Relaxed structures: Al4TeSe2S

In Al4TeSe2S, one Se atom in 8 (site 1 of 2) was replaced by Cl, Sb or I. All runs used one cell of 32 atoms, in which the atoms and the lattice relaxed.

Cl substituting for Se (site 1 of 2) in Al4TeSe2S (P3m1), 1 in 8, spin-polarized, relaxed in PBE+D3(BJ) (VASP):
{"group": "P3m1", "cell": {"a": 7.528, "c": 16.322}, "sites": [["Al", "1b", "1/3", "2/3", 0.0715], ["Al", "1b", "1/3", "2/3", 0.9143], ["Al", "1c", "2/3", "1/3", 0.4346], ["Al", "1c", "2/3", "1/3", 0.5915], ["Al", "3d", 0.1658, 0.3317, 0.4343], ["Al", "3d", 0.166, 0.332, 0.5908], ["Al", "3d", 0.3383, 0.1692, 0.0725], ["Al", "3d", 0.3779, 0.1889, 0.9189], ["Cl", "1a", 0, 0, 0.8641], ["S", "1b", "1/3", "2/3", 0.6488], ["S", "3d", 0.3327, 0.1663, 0.6506], ["Se", "1a", 0, 0, 0.1404], ["Se", "3d", 0.0022, 0.5011, 0.1436], ["Se", "3d", 0.0057, 0.5028, 0.8387], ["Te", "1b", "1/3", "2/3", 0.3479], ["Te", "3d", 0.3337, 0.1669, 0.3464]]}

Sb substituting for Se (site 1 of 2) in Al4TeSe2S (P3m1), 1 in 8, spin-polarized, relaxed in PBE+D3(BJ) (VASP):
{"group": "P3m1", "cell": {"a": 7.641, "c": 15.973}, "sites": [["Al", "1b", "1/3", "2/3", 0.0742], ["Al", "1b", "1/3", "2/3", 0.914], ["Al", "1c", "2/3", "1/3", 0.433], ["Al", "1c", "2/3", "1/3", 0.593], ["Al", "3d", 0.1671, 0.3343, 0.4339], ["Al", "3d", 0.1673, 0.3345, 0.5941], ["Al", "3d", 0.3314, 0.1657, 0.9132], ["Al", "3d", 0.3332, 0.1666, 0.0738], ["S", "1b", "1/3", "2/3", 0.6531], ["S", "3d", 0.334, 0.167, 0.651], ["Sb", "1a", 0, 0, 0.8266], ["Se", "1a", 0, 0, 0.1451], ["Se", "3d", 0.5, 0, 0.1452], ["Se", "3d", 0.5008, 0.0015, 0.8475], ["Te", "1b", "1/3", "2/3", 0.3456], ["Te", "3d", 0.3327, 0.1664, 0.3463]]}

I substituting for Se (site 1 of 2) in Al4TeSe2S (P3m1), 1 in 8, spin-polarized, relaxed in PBE+D3(BJ) (VASP):
{"group": "P3m1", "cell": {"a": 7.583, "c": 16.349}, "sites": [["Al", "1b", "1/3", "2/3", 0.0729], ["Al", "1b", "1/3", "2/3", 0.9157], ["Al", "1c", "2/3", "1/3", 0.4336], ["Al", "1c", "2/3", "1/3", 0.59], ["Al", "3d", 0.1662, 0.3323, 0.434], ["Al", "3d", 0.1664, 0.3328, 0.5901], ["Al", "3d", 0.3393, 0.1697, 0.0746], ["Al", "3d", 0.3946, 0.1973, 0.9218], ["I", "1a", 0, 0, 0.8484], ["S", "1b", "1/3", "2/3", 0.648], ["S", "3d", 0.3336, 0.1668, 0.6485], ["Se", "1a", 0, 0, 0.14], ["Se", "3d", 0.0026, 0.5013, 0.1449], ["Se", "3d", 0.0074, 0.5037, 0.8404], ["Te", "1b", "1/3", "2/3", 0.348], ["Te", "3d", 0.3332, 0.1666, 0.3469]]}
